Relaxed structures: In2GaAlSb4

In In2GaAlSb4, a fraction x of the Ga atoms was replaced by B. Every composition used one cell of 16 atoms with 2 of these sites, and the atoms and the lattice relaxed.

In2BAlSb4 (Pm), relaxed in PBE (VASP):
{"group": "Pm", "cell": {"a": 7.598, "b": 4.363, "c": 7.683, "beta": 109.58}, "sites": [["Al", "1a", 0.5012, 0, 0.4982], ["B", "1b", 0.9976, 0.5, 0.5025], ["In", "1a", 0.0051, 0, 0.0058], ["In", "1b", 0.4968, 0.5, 0.0058], ["Sb", "1a", 0.1106, 0, 0.4037], ["Sb", "1a", 0.6204, 0, 0.86], ["Sb", "1b", 0.1068, 0.5, 0.8262], ["Sb", "1b", 0.6616, 0.5, 0.3978]]}
